Crystal record: MnCr6Ga6 (Immm)

MnCr6Ga6 was modelled from MnFe6Ga6 (Immm) by replacing Fe by Cr.

We optimised the atoms and lattice with plane-wave r2SCAN in VASP, keeping the symmetry. For comparison we relaxed it with PBEsol (GPAW) and the machine-learned potential PET-OMat-S.

Computing times, on virtual CPUs of a shared Intel Xeon server
Method | k-points | One run
r2SCAN (VASP) | 7×7×7 | not given
r2SCAN (GPAW) | 7×7×7 | 36 min on 8 CPUs
PBEsol (GPAW) | 7×7×7 | 7.5 min on 8 CPUs
PET-OMat-S | n/a | under 1 s on 1 CPU
PBEsol+DMFT (w2dynamics) | 8×8×8 | not given
One run is the wall time to compute the 13-atom cell from scratch, at fixed geometry with those k-points, plus any analysis of its bands, orbitals and charges, which differs between methods. DMFT's k-points and times are for primitive cells, which can have fewer atoms, and one run covers its bands and all the iterations of its loop.

r2SCAN tends to overstate a metal's moments. The formation energy's elemental references include antiferromagnetic fcc Mn. The spins were started parallel, and another order may lie lower.

Property | Method and value
Formation energy (eV/atom) | r2SCAN gives 0.135, PET-OMat-S gives 0.080
Spin moment per atom (μB) | r2SCAN gives 0.37, PBEsol gives 0.32
Volume per atom (Å³) | r2SCAN gives 13.95, PBEsol gives 13.75, PET-OMat-S gives 14.21
Bulk modulus (GPa) | PET-OMat-S gives 128

It has no band gap in r2SCAN, and the states at the Fermi level are mainly Cr d. In GPAW, r2SCAN gives a spin moment per atom of 0.44 μB. Dynamical mean-field theory (PBEsol+DMFT in w2dynamics; U = 4.5 eV and J = 0.7 eV on Cr d; U = 6 eV and J = 0.76 eV on Mn d) describes the paramagnet at 600 K. Such results depend on U and J. The paramagnet is a metal whose carriers scatter off the localised d electrons of Mn, so no mass enhancement is given. It has unscreened d moments of up to 3.5 μB.

At 0 K, PET-OMat-S finds no imaginary vibration at the zone centre. In r2SCAN it is unstable against its elements.

The crystal is orthorhombic (Immm). Its primitive cell in extended XYZ format, in Å:
13
Lattice="-2.4725 4.2787 4.2866 2.4725 -4.2787 4.2866 2.4725 4.2787 -4.2866" pbc="T T T"
Mn 0 0 0
Cr 0 2.166 4.287
Cr 2.472 2.113 0
Cr 1.236 2.139 2.143
Cr 1.236 2.139 -2.143
Cr -1.236 2.139 2.143
Cr 1.236 -2.139 2.143
Ga 0 2.599 0
Ga 0 5.959 0
Ga 0 0 2.897
Ga 0 0 5.676
Ga 2.472 0 1.468
Ga 0 4.279 2.819